Monoclinic AgIn4Sb from first principles

The starting structure is that of In (I4/mmm), with 1/6 of the In replaced by Sb and 1/6 of the In replaced by Ag in one ordered arrangement.

Method
The geometry is from PBEsol (our DFT code, 420 eV cutoff) under symmetry constraints.

Computing times, on virtual CPUs of a shared AMD EPYC server
Method | k-points | One run
PBEsol (our DFT code) | 8×8×7 | 55 s on 1 CPU
TM (VASP) | 8×8×7 | not given
r2SCAN (GPAW) | 8×8×7 | not given
HSE06 (our DFT code) | 7×7×6 | 44 s on 6 CPUs
HISS+SOC (our DFT code) | 7×7×6 | 2.8 min on 16 CPUs
One run is the wall time to compute the 6-atom cell from scratch, at fixed geometry with those k-points, plus any analysis of its bands, orbitals and charges, which differs between methods.

The plasma energy is the unscreened one, from the bands' slopes on the Fermi surface, which was sampled on a fine grid of its own, and not on the k-mesh. It is not the plasmon's energy, which is shifted by transitions between bands. Among metals that have been measured, Drude fits to optical data mostly come within 10% of such values for simple and noble metals. They are up to about 40% lower for transition metals and their compounds, and lower still for strongly correlated ones. The mean over directions is a root mean square. The product ρλ of resistivity and mean free path follows from the Fermi surface alone, which was sampled on a fine grid of its own, and not on the k-mesh. It assumes one mean free path λ for all electrons, and gives neither ρ nor λ by itself. The smaller it is, the less resistivity a thin film's or wire's surfaces add. As a guide to real films it is rough: among metals that have been measured, fits to resistivity against thickness match it for some, and are larger for most, at times tenfold. The mean over directions is a harmonic one.

Properties
Method | Formation energy (eV/atom) | Volume per atom (Å³) | Drude plasma energy (mean over directions), in eV | Resistivity times mean free path, ρλ (mean over directions), in 10⁻¹⁶ Ω m²
PBEsol | 0.069 | 24.13 | 7.50 | 9.7

It has no band gap in PBEsol. It has none in HSE06 or HISS+SOC either. Local-orbital LDA in the program SIESTA has no result, as its relaxation didn't settle in 14 steps. r2SCAN in our DFT code has no result, as its relaxation didn't settle in 14 steps.

Stability
At 0 K, PBEsol finds an imaginary vibration in a supercell of 48 atoms, which may only come from too few k-points. In PBEsol it is unstable against its elements.

Structure
The crystal is monoclinic, C2/m (No. 12), with a = 6.018 Å, b = 9.463 Å, c = 5.632 Å, β = 115.5°. Its sites are Ag 2d (0, 1/2, 1/2); In 4g (0, 0.341, 0), 4h (0, 0.174, 1/2); Sb 2a (0, 0, 0).